Relaxed structures: Ba2AuN

In Ba2AuN, one N atom in 13 was replaced by P, Ge or As. All runs used one cell of 52 atoms, in which the atoms and the lattice relaxed.

Ba2AuN (R-3m), relaxed in r2SCAN+D3(BJ) (our DFT code):
{"group": "R-3m", "cell": {"a": 4.035, "c": 23.556}, "sites": [["Au", "3a", 0, 0, 0], ["Ba", "6c", 0, 0, 0.2298], ["N", "3b", 0, 0, 0.5]]}

P substituting for N in Ba2AuN (R-3m), 1 in 13, relaxed in HSE06 (our DFT code):
{"group": "R-3", "cell": {"a": 14.819, "c": 23.964}, "sites": [["Au", "3a", 0, 0, 0], ["Au", "18f", 0.0491, 0.6009, 0.6662], ["Au", "18f", 0.0511, 0.1785, 0.3343], ["Ba", "6c", 0, 0, 0.2326], ["Ba", "18f", 0.025, 0.5918, 0.8966], ["Ba", "18f", 0.0271, 0.587, 0.4379], ["Ba", "18f", 0.049, 0.1741, 0.1097], ["Ba", "18f", 0.0567, 0.2013, 0.5649], ["N", "18f", 0.0171, 0.5872, 0.1652], ["N", "18f", 0.0494, 0.1789, 0.8292], ["P", "3b", 0, 0, 0.5]]}

P substituting for N in Ba2AuN (R-3m), 1 in 13, relaxed in PBEsol (our DFT code) (doubtful: this method may have relaxed the cell to another structure than the given one):
{"group": "R-3", "cell": {"a": 14.459, "c": 23.555}, "sites": [["Au", "3a", 0, 0, 0], ["Au", "18f", 0.0547, 0.1807, 0.3348], ["Au", "18f", 0.058, 0.8196, 0.0007], ["Ba", "6c", 0, 0, 0.2405], ["Ba", "18f", 0.0206, 0.5963, 0.9008], ["Ba", "18f", 0.0219, 0.5842, 0.4329], ["Ba", "18f", 0.0476, 0.1716, 0.117], ["Ba", "18f", 0.0581, 0.2047, 0.5675], ["N", "18f", 0.0184, 0.5872, 0.1628], ["N", "18f", 0.0499, 0.1823, 0.8228], ["P", "3b", 0, 0, 0.5]]}

P substituting for N in Ba2AuN (R-3m), 1 in 13, relaxed in r2SCAN (our DFT code):
{"group": "R-3", "cell": {"a": 14.817, "c": 23.651}, "sites": [["Au", "3b", 0, 0, 0.5], ["Au", "18f", 0.0477, 0.4468, 0.1659], ["Au", "18f", 0.0511, 0.8729, 0.8343], ["Ba", "6c", 0, 0, 0.2662], ["Ba", "18f", 0.0245, 0.4329, 0.398], ["Ba", "18f", 0.0271, 0.4402, 0.9365], ["Ba", "18f", 0.0493, 0.8752, 0.6082], ["Ba", "18f", 0.0569, 0.8556, 0.0665], ["N", "18f", 0.0174, 0.4301, 0.6653], ["N", "18f", 0.0495, 0.8706, 0.3293], ["P", "3a", 0, 0, 0]]}

P substituting for N in Ba2AuN (R-3m), 1 in 13, relaxed in r2SCAN+D3(BJ) (our DFT code):
{"group": "R-3", "cell": {"a": 14.698, "c": 23.531}, "sites": [["Au", "3a", 0, 0, 0], ["Au", "18f", 0.0495, 0.6013, 0.6659], ["Au", "18f", 0.0512, 0.1776, 0.3344], ["Ba", "6c", 0, 0, 0.2341], ["Ba", "18f", 0.0239, 0.5916, 0.8984], ["Ba", "18f", 0.0268, 0.5867, 0.4362], ["Ba", "18f", 0.0493, 0.1739, 0.1083], ["Ba", "18f", 0.0571, 0.2018, 0.5668], ["N", "18f", 0.0174, 0.5871, 0.1651], ["N", "18f", 0.0494, 0.1792, 0.8291], ["P", "3b", 0, 0, 0.5]]}

P substituting for N in Ba2AuN (R-3m), 1 in 13, relaxed in B1WC (VASP) (doubtful: this method may have relaxed the cell to another structure than the given one):
{"group": "R-3", "cell": {"a": 14.453, "c": 23.621}, "sites": [["Au", "3a", 0, 0, 0], ["Au", "18f", 0.0521, 0.1753, 0.3353], ["Au", "18f", 0.0577, 0.8185, 0.0008], ["Ba", "6c", 0, 0, 0.2383], ["Ba", "18f", 0.0207, 0.5957, 0.9008], ["Ba", "18f", 0.0223, 0.5843, 0.4339], ["Ba", "18f", 0.048, 0.1721, 0.1169], ["Ba", "18f", 0.0583, 0.2055, 0.5664], ["N", "18f", 0.0176, 0.5863, 0.1629], ["N", "18f", 0.0494, 0.1824, 0.8233], ["P", "3b", 0, 0, 0.5]]}

Ge substituting for N in Ba2AuN (R-3m), 1 in 13, spin-polarized, relaxed in HSE06 (our DFT code):
{"group": "R-3", "cell": {"a": 14.887, "c": 23.863}, "sites": [["Au", "3a", 0, 0, 0], ["Au", "18f", 0.0481, 0.1683, 0.3372], ["Au", "18f", 0.0557, 0.6035, 0.6666], ["Ba", "6c", 0, 0, 0.2329], ["Ba", "18f", 0.0257, 0.5923, 0.8986], ["Ba", "18f", 0.028, 0.5858, 0.4373], ["Ba", "18f", 0.0477, 0.1724, 0.1109], ["Ba", "18f", 0.0594, 0.2109, 0.564], ["Ge", "3b", 0, 0, 0.5], ["N", "18f", 0.0127, 0.5858, 0.1644], ["N", "18f", 0.0477, 0.1789, 0.8277]]}

Ge substituting for N in Ba2AuN (R-3m), 1 in 13, spin-polarized, relaxed in PBEsol (our DFT code) (doubtful: this method may have relaxed the cell to another structure than the given one):
{"group": "R-3", "cell": {"a": 14.474, "c": 23.488}, "sites": [["Au", "3a", 0, 0, 0], ["Au", "18f", 0.0407, 0.1354, 0.3426], ["Au", "18f", 0.0543, 0.8212, 0.0023], ["Ba", "6c", 0, 0, 0.2314], ["Ba", "18f", 0.021, 0.5908, 0.9062], ["Ba", "18f", 0.0236, 0.5816, 0.4322], ["Ba", "18f", 0.0455, 0.1724, 0.1172], ["Ba", "18f", 0.063, 0.2203, 0.5652], ["Ge", "3b", 0, 0, 0.5], ["N", "18f", 0.0121, 0.5801, 0.1593], ["N", "18f", 0.0459, 0.1862, 0.8238]]}

Ge substituting for N in Ba2AuN (R-3m), 1 in 13, spin-polarized, relaxed in r2SCAN (our DFT code):
{"group": "R-3", "cell": {"a": 14.887, "c": 23.548}, "sites": [["Au", "3b", 0, 0, 0.5], ["Au", "18f", 0.0489, 0.8782, 0.8368], ["Au", "18f", 0.0531, 0.4502, 0.1662], ["Ba", "6c", 0, 0, 0.2658], ["Ba", "18f", 0.0252, 0.4329, 0.3999], ["Ba", "18f", 0.0279, 0.442, 0.9359], ["Ba", "18f", 0.048, 0.8756, 0.6093], ["Ba", "18f", 0.0596, 0.8495, 0.0656], ["Ge", "3a", 0, 0, 0], ["N", "18f", 0.0135, 0.4268, 0.6649], ["N", "18f", 0.0481, 0.8692, 0.328]]}

Ge substituting for N in Ba2AuN (R-3m), 1 in 13, spin-polarized, relaxed in r2SCAN+D3(BJ) (our DFT code):
{"group": "R-3", "cell": {"a": 14.766, "c": 23.427}, "sites": [["Au", "3b", 0, 0, 0.5], ["Au", "18f", 0.0483, 0.8802, 0.8371], ["Au", "18f", 0.0551, 0.4516, 0.1663], ["Ba", "6c", 0, 0, 0.2661], ["Ba", "18f", 0.0245, 0.4324, 0.4005], ["Ba", "18f", 0.0277, 0.442, 0.9355], ["Ba", "18f", 0.048, 0.8757, 0.6094], ["Ba", "18f", 0.0599, 0.8491, 0.0658], ["Ge", "3a", 0, 0, 0], ["N", "18f", 0.0135, 0.427, 0.6648], ["N", "18f", 0.0479, 0.8684, 0.328]]}

Ge substituting for N in Ba2AuN (R-3m), 1 in 13, spin-polarized, relaxed in B1WC (VASP) (doubtful: this method may have relaxed the cell to another structure than the given one):
{"group": "R-3", "cell": {"a": 14.505, "c": 23.505}, "sites": [["Au", "3a", 0, 0, 0], ["Au", "18f", 0.0407, 0.1352, 0.3432], ["Au", "18f", 0.0545, 0.8179, 0.002], ["Ba", "6c", 0, 0, 0.231], ["Ba", "18f", 0.0214, 0.5915, 0.905], ["Ba", "18f", 0.0239, 0.5816, 0.4331], ["Ba", "18f", 0.0453, 0.1717, 0.1167], ["Ba", "18f", 0.0632, 0.221, 0.5635], ["Ge", "3b", 0, 0, 0.5], ["N", "18f", 0.0101, 0.5811, 0.1603], ["N", "18f", 0.0453, 0.1851, 0.824]]}

As substituting for N in Ba2AuN (R-3m), 1 in 13, relaxed in HSE06 (our DFT code):
{"group": "R-3", "cell": {"a": 14.837, "c": 23.954}, "sites": [["As", "3a", 0, 0, 0], ["Au", "3b", 0, 0, 0.5], ["Au", "18f", 0.0509, 0.8731, 0.8348], ["Au", "18f", 0.0538, 0.4511, 0.1662], ["Ba", "6c", 0, 0, 0.2665], ["Ba", "18f", 0.0247, 0.4326, 0.397], ["Ba", "18f", 0.0272, 0.4408, 0.9377], ["Ba", "18f", 0.0485, 0.8752, 0.6106], ["Ba", "18f", 0.0576, 0.8526, 0.0654], ["N", "18f", 0.0159, 0.429, 0.6649], ["N", "18f", 0.0492, 0.8703, 0.3284]]}

As substituting for N in Ba2AuN (R-3m), 1 in 13, relaxed in PBEsol (our DFT code) (doubtful: this method may have relaxed the cell to another structure than the given one):
{"group": "R-3", "cell": {"a": 14.467, "c": 23.524}, "sites": [["As", "3b", 0, 0, 0.5], ["Au", "3a", 0, 0, 0], ["Au", "18f", 0.0474, 0.1613, 0.3371], ["Au", "18f", 0.0567, 0.8199, 0.0011], ["Ba", "6c", 0, 0, 0.2361], ["Ba", "18f", 0.0201, 0.5942, 0.903], ["Ba", "18f", 0.0225, 0.5833, 0.4328], ["Ba", "18f", 0.047, 0.1721, 0.1168], ["Ba", "18f", 0.0601, 0.2108, 0.5668], ["N", "18f", 0.0164, 0.5863, 0.1627], ["N", "18f", 0.0482, 0.1842, 0.8234]]}

As substituting for N in Ba2AuN (R-3m), 1 in 13, relaxed in r2SCAN (our DFT code):
{"group": "R-3", "cell": {"a": 14.836, "c": 23.643}, "sites": [["As", "3a", 0, 0, 0], ["Au", "3b", 0, 0, 0.5], ["Au", "18f", 0.0511, 0.8735, 0.8347], ["Au", "18f", 0.0514, 0.449, 0.1659], ["Ba", "6c", 0, 0, 0.2654], ["Ba", "18f", 0.0242, 0.4324, 0.3984], ["Ba", "18f", 0.0273, 0.4409, 0.9363], ["Ba", "18f", 0.0488, 0.8757, 0.609], ["Ba", "18f", 0.0578, 0.8529, 0.0669], ["N", "18f", 0.0162, 0.4292, 0.665], ["N", "18f", 0.0492, 0.8703, 0.3286]]}

As substituting for N in Ba2AuN (R-3m), 1 in 13, relaxed in r2SCAN+D3(BJ) (our DFT code):
{"group": "R-3", "cell": {"a": 14.718, "c": 23.52}, "sites": [["As", "3b", 0, 0, 0.5], ["Au", "3a", 0, 0, 0], ["Au", "18f", 0.051, 0.1763, 0.3349], ["Au", "18f", 0.0538, 0.6029, 0.6659], ["Ba", "6c", 0, 0, 0.2348], ["Ba", "18f", 0.0236, 0.592, 0.899], ["Ba", "18f", 0.0271, 0.5862, 0.4359], ["Ba", "18f", 0.0489, 0.173, 0.1092], ["Ba", "18f", 0.0581, 0.2056, 0.5672], ["N", "18f", 0.0162, 0.5869, 0.165], ["N", "18f", 0.0491, 0.1793, 0.8284]]}

As substituting for N in Ba2AuN (R-3m), 1 in 13, relaxed in B1WC (VASP) (doubtful: this method may have relaxed the cell to another structure than the given one):
{"group": "R-3", "cell": {"a": 14.466, "c": 23.605}, "sites": [["As", "3b", 0, 0, 0.5], ["Au", "3a", 0, 0, 0], ["Au", "18f", 0.0488, 0.165, 0.3367], ["Au", "18f", 0.0566, 0.819, 0.0011], ["Ba", "6c", 0, 0, 0.2362], ["Ba", "18f", 0.0202, 0.5942, 0.9017], ["Ba", "18f", 0.0228, 0.5835, 0.4336], ["Ba", "18f", 0.0471, 0.1721, 0.1169], ["Ba", "18f", 0.0598, 0.2104, 0.5663], ["N", "18f", 0.0161, 0.5858, 0.1626], ["N", "18f", 0.0483, 0.1832, 0.8235]]}
